Relaxed structures: GaAlN2

One point defect at a time was put into GaAlN2: Ga-on-N antisite (next to 3 Al and 1 Ga); Al vacancy; H interstitial. The perfect cell has 36 atoms. Its lattice was held, and the atoms relaxed.

A neutral Ga-on-N antisite (next to 3 Al and 1 Ga) in GaAlN2 (P3m1), 36-atom cell, spin-polarized, relaxed in PBEsol:
{"group": "R3m", "cell": {"a": 9.44, "c": 15.289}, "sites": [["Al", "9b", 0.205, 0.4099, 0.6231], ["Al", "9b", 0.2212, 0.4424, 0.2716], ["Al", "9b", 0.2217, 0.4434, 0.9432], ["Ga", "3a", 0, 0, 0.1092], ["Ga", "3a", 0, 0, 0.4404], ["Ga", "3a", 0, 0, 0.756], ["Ga", "3a", 0, 0, 0.8994], ["Ga", "18c", 0.0061, 0.3339, 0.4462], ["N", "3a", 0, 0, 0.2395], ["N", "3a", 0, 0, 0.5698], ["N", "9b", 0.2179, 0.4357, 0.3921], ["N", "9b", 0.2184, 0.4368, 0.7435], ["N", "9b", 0.2212, 0.4425, 0.0678], ["N", "18c", 0.0033, 0.3346, 0.2391]]}
